Relaxed structures: PdNi3

In PdNi3, the spins of the Ni atoms were started parallel, alternating in sign from one plane of Ni to the next, or absent. Indices refer to the conventional cell of the ordered crystal (C2/m). On the cubic axes of the simpler crystal in which Ni and Pd aren't told apart, (010) is of the type {110}. The atoms, the lattice and the sizes of the moments relaxed in each state.

PdNi3 (C2/m), spins ferromagnetic, relaxed in PBEsol:
{"group": "C2/m", "cell": {"a": 8.363, "b": 2.574, "c": 4.377, "beta": 100.93}, "sites": [["Ni", "2b", 0, 0.5, 0], ["Ni", "4i", 0.2453, 0, 0.2372], ["Pd", "2c", 0, 0, 0.5]]}

PdNi3 (C2/m), no spin, relaxed in PBEsol:
{"group": "C2/m", "cell": {"a": 8.355, "b": 2.577, "c": 4.357, "beta": 101.32}, "sites": [["Ni", "2b", 0, 0.5, 0], ["Ni", "4i", 0.245, 0, 0.238], ["Pd", "2c", 0, 0, 0.5]]}
